Relaxed structures from a DFT study of Mn on Zr's site in ZrO2 (P42/nmc)

They can include metastable forms and reference structures, such as a clean host or a free molecule. Learned potentials proposed many of the starting structures, and made any amorphous part.

A periodic cell (MnO40Zr19, charge +3), relaxed in r2SCAN:
60
Lattice="3.6008 7.2017 -5.2272 3.6008 7.2017 5.2272 7.2017 -3.6008 -5.2272" pbc="T T T"
O 10.03 2.866 -8.025
O 10.061 6.046 -7.978
O 8.043 4.412 -7.664
Zr 6.297 4.422 -6.6
Zr 9.841 4.491 -6.404
O 6.266 6.201 -5.588
O 9.872 2.623 -5.398
O 6.334 2.774 -5.399
O 9.789 6.381 -5.391
O 13.416 9.963 -5.407
O 8.024 0.908 -5.058
O 8.182 4.486 -5.06
O 11.872 7.972 -5.047
O 7.922 8.146 -4.8
Zr 8.18 -0.867 -3.983
Zr 4.484 6.128 -4.028
Zr 8.027 6.26 -3.985
Zr 8.125 10.076 -4.03
Zr 4.54 2.622 -3.862
Zr 8.104 2.697 -3.923
Zr 11.702 9.9 -3.923
Zr 11.531 6.318 -3.816
O 2.656 2.518 -3.043
O 6.249 5.973 -2.981
O 6.359 10.23 -2.985
O 9.892 2.621 -2.785
O 6.314 2.778 -2.787
O 9.747 6.55 -2.751
O 9.777 9.733 -2.798
O 4.423 4.385 -2.454
O 8.184 11.817 -2.452
O 8.03 0.931 -2.446
O 8.178 4.468 -2.448
O 11.767 8.189 -2.438
O 4.601 0.858 -2.254
O 4.944 8.137 -2.204
O 7.675 8.069 -2.197
Zr 6.313 4.436 -1.438
Zr 2.709 4.577 -1.372
Zr 6.295 11.765 -1.438
Zr 2.703 0.897 -1.309
Mn 6.307 8.102 -1.311
Zr 6.38 0.892 -1.246
Zr 9.826 4.507 -1.246
Zr 9.967 8.109 -1.178
O 2.743 2.796 -0.362
O 6.271 6.742 -0.416
O 6.339 9.466 -0.42
O 6.392 2.636 -0.182
O 10.018 6.219 -0.164
O 4.757 4.657 0.134
O 7.852 11.545 0.136
O 7.935 4.626 0.181
O 1.081 0.852 0.422
O 8.436 8.046 0.367
O 4.172 8.155 0.367
Zr 8.277 6.281 1.41
Zr 4.466 6.376 1.365
O 6.349 6.478 2.186
O 4.405 8.138 2.97

A periodic cell (MnO40Zr19, charge +1, atomic moments summing to 1.9 μB), relaxed in r2SCAN:
60
Lattice="3.6008 7.2017 -5.2272 3.6008 7.2017 5.2272 7.2017 -3.6008 -5.2272" pbc="T T T"
O 9.978 2.843 -8.078
O 9.992 6.08 -8.052
O 8.069 4.429 -7.619
Zr 6.325 4.474 -6.591
Zr 9.915 4.484 -6.454
O 6.288 6.24 -5.564
O 9.885 2.613 -5.456
O 6.326 2.786 -5.455
O 9.851 6.366 -5.456
O 13.435 9.935 -5.453
O 7.995 0.905 -5.011
O 8.214 4.493 -5.009
O 11.847 8.027 -4.993
O 8.002 8.132 -4.866
Zr 8.132 -0.878 -3.956
Zr 4.5 6.194 -3.973
Zr 8.074 6.275 -3.955
Zr 8.106 10.007 -3.972
Zr 4.525 2.672 -3.89
Zr 8.102 2.698 -3.921
Zr 11.596 6.303 -3.871
Zr 11.704 9.899 -3.923
O 2.669 2.594 -2.977
O 6.287 5.964 -3.016
O 6.318 10.239 -3.018
O 9.83 9.756 -2.851
O 9.898 2.588 -2.835
O 6.307 2.808 -2.835
O 9.817 6.516 -2.825
O 8.017 0.924 -2.388
O 4.434 4.443 -2.387
O 8.191 4.476 -2.389
O 11.739 8.171 -2.392
O 8.172 11.758 -2.387
O 4.564 0.878 -2.281
O 4.829 8.111 -2.213
O 7.78 8.092 -2.207
Zr 2.68 4.525 -1.363
Zr 6.319 4.51 -1.392
Zr 6.288 11.691 -1.391
Zr 2.703 0.899 -1.311
Zr 6.328 0.92 -1.253
Zr 9.879 4.478 -1.253
Mn 6.302 8.1 -1.302
Zr 9.891 8.118 -1.227
O 6.299 6.616 -0.405
O 6.32 9.584 -0.408
O 2.722 2.759 -0.337
O 6.376 2.665 -0.226
O 9.96 6.234 -0.23
O 4.72 4.584 0.208
O 7.962 4.572 0.234
O 7.888 11.617 0.208
O 1.004 0.867 0.357
O 4.18 8.116 0.392
O 8.436 8.085 0.399
Zr 4.479 6.327 1.337
Zr 8.211 6.296 1.356
O 6.335 6.403 2.25
O 4.441 8.118 2.944

A periodic cell (MnO40Zr19, charge -1, atomic moments summing to 3.9 μB), relaxed in r2SCAN:
60
Lattice="3.6008 7.2017 -5.2272 3.6008 7.2017 5.2272 7.2017 -3.6008 -5.2272" pbc="T T T"
O 9.914 2.737 -8.104
O 8.121 4.495 -7.558
Zr 10.053 4.497 -6.605
Zr 6.361 4.487 -6.501
O 6.273 2.687 -5.496
O 9.946 2.719 -5.498
O 6.295 6.323 -5.55
O 9.943 6.269 -5.497
O 13.484 9.916 -5.488
O 4.459 4.512 -4.96
O 8.151 0.91 -4.934
O 8.056 4.489 -4.935
O 8.12 8.08 -4.946
O 11.726 8.094 -4.934
Zr 8.155 -0.898 -3.912
Zr 4.503 2.737 -3.923
Zr 8.103 2.698 -3.899
Zr 4.505 6.333 -3.923
Zr 8.046 6.285 -3.905
Zr 11.651 6.306 -3.916
Zr 8.094 9.871 -3.921
Zr 11.7 9.898 -3.916
O 2.673 2.614 -2.954
O 6.271 5.973 -3.009
O 6.327 10.226 -3.01
O 6.348 -0.964 -2.882
O 9.917 2.647 -2.893
O 6.293 2.753 -2.888
O 9.856 6.374 -2.883
O 9.884 9.85 -2.872
O 4.647 8.093 -2.356
O 4.55 0.89 -2.326
O 8.06 0.952 -2.312
O 4.416 4.414 -2.324
O 8.149 4.455 -2.316
O 7.931 8.107 -2.313
O 11.684 8.102 -2.327
O 8.192 11.788 -2.329
Zr 2.7 0.901 -1.384
Zr 6.269 4.496 -1.36
Zr 9.751 8.103 -1.361
Zr 6.34 11.704 -1.361
Zr 6.311 0.895 -1.26
Zr 2.644 4.514 -1.277
Zr 9.899 4.5 -1.266
Mn 6.298 8.102 -0.917
O 6.303 6.315 -0.376
O 6.32 9.886 -0.377
O 2.714 2.677 -0.322
O 6.324 2.683 -0.256
O 9.877 6.319 -0.27
O 0.89 0.915 0.257
O 4.546 4.488 0.268
O 8.08 4.504 0.293
O 4.537 8.099 0.276
O 8.118 8.103 0.304
Zr 4.507 6.262 1.298
Zr 8.157 6.296 1.311
O 6.332 6.387 2.274
O 4.454 8.113 2.881

A periodic cell (MnO40Zr19, charge -3, atomic moments summing to 4 μB), relaxed in r2SCAN:
60
Lattice="3.6008 7.2017 -5.2272 3.6008 7.2017 5.2272 7.2017 -3.6008 -5.2272" pbc="T T T"
O 9.919 2.697 -8.148
O 8.111 4.453 -7.558
Zr 9.966 4.525 -6.595
Zr 6.344 4.487 -6.493
O 9.788 2.726 -5.551
O 9.756 6.347 -5.606
O 6.394 2.668 -5.546
O 6.306 6.322 -5.482
O 13.484 9.847 -5.517
O 8.083 8.158 -4.992
O 8.156 0.869 -4.908
O 4.541 4.464 -4.896
O 8.028 4.522 -4.905
O 11.642 8.077 -4.936
Zr 8.085 -0.967 -3.952
Zr 8.135 6.36 -3.953
Zr 4.454 2.608 -3.941
Zr 8.106 2.695 -3.931
Zr 4.555 6.264 -3.876
Zr 11.801 6.253 -3.918
Zr 8.064 9.935 -3.881
Zr 11.708 9.896 -3.914
O 6.299 -0.893 -2.953
O 9.921 6.293 -2.953
O 6.268 2.679 -2.917
O 9.941 2.728 -2.921
O 6.349 6.151 -2.917
O 9.895 9.915 -2.916
O 6.266 10.056 -2.92
O 2.726 2.818 -2.795
O 4.476 0.876 -2.367
O 4.525 8.1 -2.411
O 8.098 8.105 -2.419
O 8.094 0.976 -2.299
O 8.121 4.434 -2.302
O 4.501 4.573 -2.254
O 11.703 8.153 -2.33
O 8.112 11.648 -2.257
Zr 9.851 8.068 -1.364
Zr 2.711 0.896 -1.29
Zr 6.3 0.967 -1.321
Zr 9.916 4.427 -1.322
Zr 2.673 4.51 -1.264
Zr 6.316 4.583 -1.297
Mn 6.315 8.098 -1.335
Zr 6.302 11.617 -1.297
O 10.024 6.248 -0.371
O 2.69 2.676 -0.257
O 6.305 2.75 -0.285
O 6.301 6.319 -0.198
O 6.302 9.88 -0.201
O 0.91 0.839 0.237
O 4.447 4.537 0.332
O 8.145 4.514 0.29
O 4.217 8.131 0.272
O 8.362 8.065 0.261
Zr 8.026 6.336 1.305
Zr 4.565 6.388 1.295
O 6.297 6.186 2.434
O 4.539 8.125 2.869

A periodic cell (MnO40Zr19, charge -2, atomic moments summing to 4.8 μB), relaxed in r2SCAN:
60
Lattice="3.6008 7.2017 -5.2272 3.6008 7.2017 5.2272 7.2017 -3.6008 -5.2272" pbc="T T T"
O 9.903 2.673 -8.126
O 8.131 4.499 -7.564
Zr 9.983 4.518 -6.556
Zr 6.349 4.501 -6.513
O 6.358 2.694 -5.536
O 9.851 2.703 -5.536
O 6.318 6.319 -5.506
O 9.866 6.328 -5.546
O 13.514 9.86 -5.507
O 8.104 8.122 -4.974
O 8.133 0.884 -4.926
O 4.547 4.487 -4.937
O 8.073 4.513 -4.926
O 11.65 8.105 -4.942
Zr 8.112 -0.932 -3.922
Zr 4.477 2.687 -3.923
Zr 8.103 2.697 -3.924
Zr 4.512 6.299 -3.907
Zr 8.097 6.328 -3.92
Zr 11.708 6.292 -3.94
Zr 8.094 9.9 -3.907
Zr 11.705 9.9 -3.915
O 6.312 -0.878 -2.912
O 2.681 2.689 -2.872
O 6.291 2.685 -2.913
O 9.917 2.714 -2.913
O 6.302 6.124 -2.939
O 9.898 6.277 -2.912
O 9.905 9.928 -2.898
O 6.304 10.076 -2.938
O 4.517 8.099 -2.399
O 8.093 8.102 -2.399
O 4.492 0.915 -2.341
O 8.1 0.947 -2.306
O 4.467 4.47 -2.306
O 8.11 4.456 -2.307
O 11.679 8.104 -2.336
O 8.14 11.733 -2.306
Zr 2.705 0.899 -1.316
Zr 6.302 0.947 -1.315
Zr 2.658 4.499 -1.286
Zr 9.908 4.451 -1.316
Zr 6.286 4.574 -1.307
Mn 6.305 8.101 -1.296
Zr 9.827 8.082 -1.328
Zr 6.323 11.627 -1.306
O 2.689 2.68 -0.279
O 6.295 2.739 -0.279
O 9.943 6.271 -0.318
O 6.31 6.298 -0.217
O 6.298 9.902 -0.217
O 0.9 0.875 0.253
O 4.457 4.511 0.29
O 8.154 4.494 0.284
O 4.335 8.101 0.316
O 8.27 8.099 0.316
Zr 4.53 6.31 1.304
Zr 8.102 6.305 1.287
O 6.325 6.309 2.355
O 4.516 8.086 2.887

A periodic cell (MnO40Zr19, atomic moments summing to 2.9 μB), relaxed in r2SCAN:
60
Lattice="3.6008 7.2017 -5.2272 3.6008 7.2017 5.2272 7.2017 -3.6008 -5.2272" pbc="T T T"
O 9.947 2.808 -8.102
O 8.11 4.487 -7.562
Zr 10.08 4.489 -6.59
Zr 6.35 4.48 -6.511
O 6.298 6.316 -5.562
O 6.199 2.672 -5.489
O 10.01 2.726 -5.489
O 9.98 6.244 -5.467
O 13.469 9.929 -5.483
O 8.133 0.936 -4.963
O 4.44 4.526 -4.994
O 8.073 4.461 -4.963
O 8.126 8.071 -4.909
O 11.75 8.094 -4.94
Zr 8.172 -0.845 -3.927
Zr 8.103 2.698 -3.871
Zr 4.486 2.758 -3.943
Zr 8.036 6.241 -3.926
Zr 4.519 6.304 -3.941
Zr 11.645 6.334 -3.885
Zr 8.087 9.896 -3.941
Zr 11.705 9.9 -3.916
O 2.679 2.602 -2.956
O 6.275 5.916 -3.041
O 6.331 10.284 -3.04
O 6.386 -1.053 -2.873
O 9.927 2.634 -2.895
O 6.28 2.764 -2.895
O 9.824 6.451 -2.873
O 9.861 9.791 -2.874
O 4.4 4.418 -2.363
O 8.208 11.784 -2.364
O 4.578 0.849 -2.33
O 8.038 0.949 -2.329
O 8.171 4.453 -2.332
O 11.7 8.114 -2.335
O 4.821 8.096 -2.209
O 7.788 8.105 -2.207
Zr 2.705 0.899 -1.4
Zr 6.27 4.483 -1.381
Zr 9.731 8.111 -1.363
Zr 6.338 11.719 -1.381
Zr 2.657 4.519 -1.284
Zr 6.318 0.883 -1.232
Zr 9.891 4.515 -1.232
Mn 6.304 8.101 -0.922
O 6.264 6.307 -0.423
O 6.343 9.894 -0.422
O 2.71 2.683 -0.335
O 6.341 2.671 -0.255
O 9.83 6.356 -0.239
O 4.564 4.473 0.233
O 0.878 0.927 0.317
O 8.056 4.506 0.287
O 4.691 8.117 0.293
O 7.912 8.084 0.295
Zr 4.521 6.24 1.284
Zr 8.166 6.265 1.343
O 6.328 6.397 2.271
O 4.43 8.15 2.899

A periodic cell (MnO40Zr19, charge +2, atomic moments summing to 1 μB), relaxed in r2SCAN:
60
Lattice="3.6008 7.2017 -5.2272 3.6008 7.2017 5.2272 7.2017 -3.6008 -5.2272" pbc="T T T"
O 10.016 2.867 -8.047
O 10.034 6.064 -8.009
O 8.058 4.418 -7.643
Zr 6.312 4.448 -6.593
Zr 9.892 4.493 -6.423
O 6.285 6.221 -5.578
O 9.883 2.625 -5.421
O 6.33 2.782 -5.424
O 9.816 6.38 -5.418
O 13.419 9.954 -5.426
O 8.007 0.911 -5.036
O 8.204 4.496 -5.037
O 11.868 7.995 -5.021
O 7.956 8.149 -4.845
Zr 8.164 -0.875 -3.979
Zr 4.49 6.163 -4.012
Zr 8.046 6.281 -3.979
Zr 8.121 10.049 -4.013
Zr 4.525 2.647 -3.869
Zr 8.106 2.705 -3.921
Zr 11.705 9.905 -3.921
Zr 11.561 6.32 -3.83
O 2.66 2.551 -2.999
O 6.264 5.967 -3.011
O 6.346 10.24 -3.011
O 9.898 2.606 -2.807
O 6.311 2.801 -2.809
O 9.779 6.543 -2.782
O 9.796 9.743 -2.821
O 8.026 0.931 -2.42
O 4.426 4.413 -2.426
O 8.185 4.478 -2.42
O 11.755 8.193 -2.416
O 8.183 11.797 -2.426
O 4.591 0.876 -2.268
O 4.888 8.144 -2.182
O 7.729 8.066 -2.18
Zr 6.314 4.487 -1.421
Zr 2.697 4.563 -1.365
Zr 6.296 11.723 -1.42
Zr 2.705 0.904 -1.31
Mn 6.307 8.106 -1.299
Zr 6.362 0.911 -1.248
Zr 9.849 4.497 -1.249
Zr 9.919 8.116 -1.197
O 6.267 6.675 -0.436
O 6.354 9.54 -0.437
O 2.729 2.79 -0.35
O 6.395 2.656 -0.201
O 9.994 6.229 -0.191
O 4.742 4.629 0.165
O 7.944 4.612 0.206
O 7.872 11.583 0.165
O 1.051 0.859 0.381
O 4.185 8.148 0.386
O 8.428 8.064 0.389
Zr 8.25 6.289 1.396
Zr 4.482 6.364 1.361
O 6.349 6.454 2.228
O 4.419 8.127 2.959

A periodic cell (MnO40Zr19, charge -1, atomic moments summing to 3.8 μB), relaxed in r2SCAN:
60
Lattice="3.6008 7.2017 -5.2272 3.6008 7.2017 5.2272 7.2017 -3.6008 -5.2272" pbc="T T T"
O 9.979 2.783 -8.089
O 8.165 4.517 -7.554
Zr 6.402 4.486 -6.529
Zr 10.089 4.496 -6.524
O 6.242 2.674 -5.513
O 9.906 2.677 -5.496
O 6.29 6.307 -5.541
O 9.901 6.325 -5.501
O 13.476 9.909 -5.478
O 4.444 4.497 -4.957
O 8.092 8.097 -5.011
O 8.115 0.902 -4.945
O 8.089 4.486 -4.942
O 11.717 8.116 -4.938
Zr 8.21 -0.87 -3.897
Zr 4.521 2.711 -3.946
Zr 8.157 2.704 -3.9
Zr 4.566 6.288 -3.906
Zr 8.121 6.312 -3.925
Zr 11.714 6.312 -3.922
Zr 8.153 9.864 -3.917
Zr 11.776 9.923 -3.909
O 6.345 5.994 -3
O 6.381 10.197 -2.983
O 6.403 -1.007 -2.872
O 2.714 2.61 -2.927
O 9.943 2.635 -2.878
O 6.315 2.73 -2.91
O 9.915 6.319 -2.869
O 9.948 9.893 -2.885
O 4.594 0.87 -2.392
O 8.066 8.101 -2.419
O 8.097 0.931 -2.325
O 4.456 4.43 -2.342
O 8.178 4.423 -2.303
O 11.732 8.105 -2.345
O 8.217 11.775 -2.32
O 4.784 8.1 -2.174
Zr 2.769 0.882 -1.368
Zr 6.307 4.52 -1.35
Zr 9.836 8.099 -1.381
Zr 6.348 0.923 -1.285
Zr 2.697 4.495 -1.268
Zr 9.937 4.501 -1.257
Zr 6.371 11.693 -1.344
Mn 6.371 8.089 -1
O 6.184 6.309 -0.358
O 2.676 2.667 -0.31
O 6.319 2.692 -0.27
O 9.852 6.336 -0.263
O 6.24 9.884 -0.338
O 7.977 8.082 0.22
O 4.512 4.467 0.269
O 8.067 4.518 0.289
O 0.864 0.907 0.377
O 4.318 8.099 0.405
Zr 4.545 6.254 1.311
Zr 8.204 6.282 1.332
O 6.37 6.353 2.288
O 4.514 8.076 2.969

A periodic cell (MnO40Zr19, charge -3, atomic moments summing to 4 μB), relaxed in r2SCAN:
60
Lattice="3.6008 7.2017 -5.2272 3.6008 7.2017 5.2272 7.2017 -3.6008 -5.2272" pbc="T T T"
O 9.902 2.713 -8.057
O 8.151 4.573 -7.467
Zr 10.065 4.476 -6.572
Zr 6.372 4.51 -6.455
O 6.389 2.684 -5.518
O 9.803 2.72 -5.457
O 6.373 6.344 -5.47
O 9.899 6.294 -5.52
O 13.559 9.795 -5.46
O 8.162 8.148 -4.96
O 8.15 0.896 -4.9
O 4.629 4.484 -4.937
O 11.703 8.052 -4.922
O 8.027 4.52 -4.82
Zr 8.114 -0.96 -3.963
Zr 4.447 2.665 -3.948
Zr 8.087 2.699 -3.851
Zr 11.647 6.248 -3.924
Zr 4.508 6.279 -3.871
Zr 8.07 6.363 -3.92
Zr 11.716 9.845 -3.917
Zr 8.137 9.901 -3.871
O 6.323 10.146 -3.004
O 6.354 -0.831 -2.895
O 2.647 2.569 -2.936
O 6.252 2.646 -2.884
O 9.945 2.686 -2.877
O 6.309 6.09 -2.893
O 9.862 6.279 -2.897
O 9.944 9.911 -2.867
O 4.57 8.189 -2.462
O 4.387 4.34 -2.367
O 8.083 8.121 -2.376
O 4.48 0.866 -2.309
O 8.115 0.991 -2.263
O 11.694 8.072 -2.325
O 8.182 11.7 -2.319
O 8.089 4.364 -2.198
Zr 2.649 0.893 -1.347
Zr 6.302 0.929 -1.312
Zr 9.88 4.398 -1.259
Zr 6.166 4.562 -1.321
Zr 9.825 8.074 -1.289
Zr 6.352 11.6 -1.33
Zr 2.634 4.536 -1.242
Mn 6.283 8.002 -1.246
O 2.671 2.672 -0.325
O 10.047 6.257 -0.332
O 6.413 9.881 -0.277
O 6.382 2.74 -0.24
O 6.472 6.223 -0.141
O 0.922 0.833 0.228
O 4.477 4.488 0.258
O 4.444 8.079 0.26
O 8.359 4.461 0.421
O 8.353 8.052 0.351
Zr 4.523 6.292 1.295
Zr 8.096 6.277 1.368
O 6.293 6.31 2.397
O 4.467 8.082 2.862

A periodic cell (MnO96Zr47, charge +3), relaxed in r2SCAN:
144
Lattice="0 -7.2017 10.4544 7.2017 -10.8025 0 7.2017 10.8025 0" pbc="T T T"
O 8.117 -6.235 0.196
O 4.491 -2.761 0.219
O 4.483 4.565 0.198
O 8.109 8.042 0.218
O 4.537 -6.35 0.279
O 8.059 -2.651 0.275
O 11.75 -2.657 0.276
O 8.058 0.899 0.262
O 11.752 0.907 0.265
O 8.067 4.454 0.276
O 1.004 0.902 0.428
O 4.398 0.907 0.424
Zr 8.14 -7.983 1.238
Zr 4.471 2.817 1.239
Zr 4.525 -4.547 1.294
Zr 8.073 -4.456 1.266
Zr 11.728 -4.461 1.268
Zr 0.929 -1.002 1.256
Zr 4.459 -1.002 1.254
Zr 8.037 -0.869 1.343
Zr 11.743 -0.871 1.332
Zr 8.067 2.666 1.345
Zr 8.08 6.257 1.294
Zr 11.749 2.666 1.352
O 9.906 -7.834 2.266
O 6.308 -4.501 2.343
O 9.898 -4.498 2.329
O 2.695 -1.171 2.288
O 9.896 -0.894 2.307
O 9.904 2.702 2.344
O 6.295 6.304 2.34
O 6.414 -8.285 2.401
O 2.703 -4.507 2.365
O 6.185 -0.71 2.41
O 13.609 -0.726 2.413
O 6.194 2.528 2.4
O 8.05 -6.256 2.831
O 0.846 -2.765 2.834
O 4.554 -2.755 2.834
O 4.552 4.559 2.832
O 4.539 -6.368 2.891
O 8.061 -2.624 2.875
O 11.732 -2.628 2.873
O 8.123 0.904 2.885
O 11.676 0.902 2.885
O 8.069 4.44 2.883
O 8.529 -9.909 3.062
O 4.078 0.901 3.058
Zr 9.902 -6.196 3.792
Zr 2.699 -2.81 3.801
Zr 6.312 -6.287 3.924
Zr 6.296 -2.717 3.921
Zr 9.897 -2.657 3.921
Zr 13.5 -2.711 3.91
Mn 2.703 0.903 3.944
Zr 9.9 0.906 3.893
Zr 6.297 4.518 3.919
Zr 6.215 -9.901 4.046
Zr 2.701 -6.342 3.95
Zr 6.382 0.906 4.046
O 9.899 -8.502 4.808
O 2.709 -0.485 4.825
O 2.697 -4.527 4.929
O 9.893 -4.473 4.909
O 6.245 -11.778 5.009
O 6.244 -8.027 5.009
O 6.301 -4.501 4.98
O 13.5 -4.497 4.975
O 6.352 -0.973 5.006
O 9.896 -0.866 4.97
O 9.902 2.664 4.987
O 6.345 2.783 5.01
O 8.248 -6.385 5.444
O 11.54 -6.384 5.443
O 1.053 -2.61 5.431
O 4.348 -2.618 5.433
O 4.571 -9.903 5.476
O 4.439 -6.275 5.533
O 8.154 -2.727 5.499
O 11.637 -2.729 5.498
O 8.023 0.907 5.478
O 8.156 4.529 5.53
O 7.815 -9.899 5.569
O 4.784 0.903 5.57
Zr 4.479 -4.454 6.532
Zr 8.117 -4.537 6.518
Zr 11.684 -4.539 6.516
Zr 0.921 -4.446 6.524
Zr 8.121 -0.927 6.529
Zr 11.679 -0.934 6.532
Zr 7.99 -11.683 6.584
Zr 4.472 -8.078 6.552
Zr 7.992 -8.119 6.589
Zr 11.807 -8.119 6.586
Zr 4.607 -0.884 6.583
Zr 8.123 2.733 6.558
O 9.9 -11.685 7.428
O 9.898 -8.163 7.426
O 6.245 -11.711 7.627
O 2.698 -8.067 7.589
O 6.252 -8.089 7.639
O 9.901 -4.567 7.561
O 6.308 -4.509 7.56
O 13.494 -4.509 7.555
O 2.697 -4.435 7.553
O 6.354 -0.914 7.625
O 9.899 -0.916 7.586
O 6.342 2.713 7.64
O 8.068 -13.474 8.062
O 4.479 -9.898 8.078
O 8.071 -9.91 8.129
O 8.083 -6.34 8.103
O 11.717 -6.339 8.103
O 4.529 -2.673 8.064
O 8.122 -2.742 8.102
O 11.679 -2.739 8.102
O 4.527 0.89 8.128
O 8.118 0.901 8.078
O 0.908 -6.269 8.173
O 4.487 -6.262 8.177
Zr 6.276 -13.513 9.14
Zr 2.698 -9.959 9.123
Zr 9.901 -9.854 9.11
Zr 9.9 -6.279 9.132
Zr 2.697 -2.656 9.077
Zr 6.323 -2.71 9.138
Zr 6.259 -9.901 9.166
Zr 2.697 -6.309 9.204
Zr 6.299 -6.294 9.17
Zr 13.498 -6.295 9.169
Zr 9.899 -2.739 9.162
Zr 6.338 0.9 9.168
O 9.902 -11.645 10.119
O 9.917 -8.077 10.135
O 2.693 -4.445 10.137
O 6.369 -15.299 10.204
O 6.29 -11.709 10.201
O 2.704 -8.148 10.168
O 6.229 -8.099 10.228
O 13.573 -8.098 10.225
O 6.239 -4.497 10.205
O 9.899 -4.532 10.202
O 9.899 -0.956 10.201
O 6.312 -0.909 10.201

A periodic cell (MnO96Zr47, charge +1, atomic moments summing to 1.9 μB), relaxed in r2SCAN:
144
Lattice="0 -7.2017 10.4544 7.2017 -10.8025 0 7.2017 10.8025 0" pbc="T T T"
O 8.107 -6.275 0.236
O 4.502 -2.729 0.24
O 4.502 4.527 0.234
O 8.102 8.076 0.24
O 4.516 -6.326 0.284
O 8.081 -2.684 0.295
O 11.727 -2.682 0.295
O 0.945 0.903 0.348
O 4.462 0.901 0.347
O 8.091 0.896 0.273
O 11.718 0.898 0.273
O 8.09 4.476 0.283
Zr 8.133 -8.044 1.276
Zr 4.512 -4.518 1.3
Zr 8.093 -4.493 1.294
Zr 11.714 -4.491 1.293
Zr 0.932 -0.951 1.28
Zr 4.473 -0.953 1.28
Zr 8.069 -0.882 1.331
Zr 11.735 -0.879 1.333
Zr 8.075 2.671 1.331
Zr 11.732 2.675 1.333
Zr 4.474 2.758 1.272
Zr 8.097 6.284 1.298
O 9.906 -7.814 2.242
O 2.702 -1.192 2.246
O 6.305 -4.504 2.339
O 9.902 -4.52 2.343
O 9.902 -0.896 2.326
O 9.904 2.697 2.334
O 6.302 6.302 2.337
O 6.376 -8.255 2.37
O 2.705 -4.488 2.351
O 6.229 -0.751 2.377
O 13.579 -0.758 2.379
O 6.229 2.557 2.372
O 4.526 -6.349 2.883
O 8.052 -6.271 2.875
O 0.851 -2.743 2.872
O 4.555 -2.741 2.87
O 8.081 -2.654 2.885
O 11.724 -2.655 2.884
O 8.113 0.902 2.898
O 11.694 0.897 2.898
O 4.553 4.538 2.876
O 8.083 4.458 2.881
O 8.431 -9.903 3.017
O 4.176 0.895 3.018
Zr 2.703 -6.319 3.939
Zr 6.295 -6.286 3.922
Zr 9.905 -6.302 3.854
Zr 2.702 -2.709 3.852
Zr 6.31 -2.72 3.92
Zr 9.902 -2.689 3.936
Zr 13.495 -2.72 3.915
Mn 2.703 0.9 3.935
Zr 9.903 0.899 3.892
Zr 6.313 4.516 3.917
Zr 6.302 -9.903 3.996
Zr 6.303 0.9 3.996
O 9.906 -8.417 4.841
O 2.701 -0.584 4.844
O 2.704 -4.506 4.915
O 9.903 -4.501 4.918
O 6.265 -11.773 4.974
O 6.261 -8.037 4.972
O 6.304 -4.503 4.978
O 13.507 -4.503 4.976
O 6.344 -0.968 4.972
O 9.902 -0.877 4.964
O 9.908 2.671 4.963
O 6.342 2.768 4.974
O 4.582 -9.906 5.485
O 8.231 -6.367 5.478
O 11.572 -6.365 5.479
O 4.453 -6.282 5.514
O 8.153 -2.725 5.506
O 11.654 -2.726 5.506
O 1.035 -2.641 5.47
O 4.375 -2.639 5.467
O 8.026 0.9 5.485
O 8.157 4.52 5.513
O 7.808 -9.902 5.598
O 4.798 0.9 5.598
Zr 4.496 -8.095 6.531
Zr 0.917 -4.466 6.524
Zr 4.483 -4.467 6.526
Zr 8.121 -4.535 6.528
Zr 11.687 -4.535 6.526
Zr 8.111 -0.913 6.527
Zr 11.698 -0.917 6.528
Zr 8.109 2.711 6.533
Zr 8.046 -11.682 6.562
Zr 8.049 -8.127 6.571
Zr 11.761 -8.126 6.568
Zr 4.558 -0.879 6.564
O 9.902 -11.702 7.5
O 9.906 -8.123 7.503
O 2.699 -4.467 7.548
O 6.276 -11.715 7.599
O 2.702 -8.095 7.558
O 6.279 -8.093 7.607
O 6.304 -4.504 7.555
O 9.906 -4.547 7.566
O 13.501 -4.502 7.556
O 6.329 -0.92 7.599
O 9.904 -0.899 7.57
O 6.328 2.707 7.606
O 8.085 -13.496 8.09
O 4.496 -9.902 8.092
O 8.098 -9.905 8.146
O 0.906 -6.283 8.138
O 4.495 -6.277 8.138
O 8.089 -6.316 8.115
O 11.72 -6.317 8.115
O 4.515 -2.696 8.089
O 8.12 -2.73 8.111
O 11.688 -2.723 8.112
O 4.51 0.891 8.145
O 8.11 0.895 8.091
Zr 6.286 -13.509 9.143
Zr 2.702 -9.929 9.123
Zr 9.904 -6.301 9.141
Zr 2.7 -2.679 9.108
Zr 6.316 -2.707 9.141
Zr 6.283 -9.903 9.162
Zr 9.905 -9.88 9.15
Zr 2.7 -6.306 9.16
Zr 6.295 -6.301 9.161
Zr 13.511 -6.3 9.163
Zr 9.902 -2.723 9.163
Zr 6.326 0.9 9.164
O 2.704 -4.481 10.138
O 6.322 -15.302 10.194
O 6.295 -11.709 10.192
O 9.906 -11.682 10.159
O 2.702 -8.117 10.151
O 6.278 -8.104 10.209
O 9.905 -8.094 10.167
O 13.532 -8.102 10.209
O 6.285 -4.502 10.193
O 9.905 -4.521 10.188
O 6.311 -0.906 10.191
O 9.901 -0.924 10.188
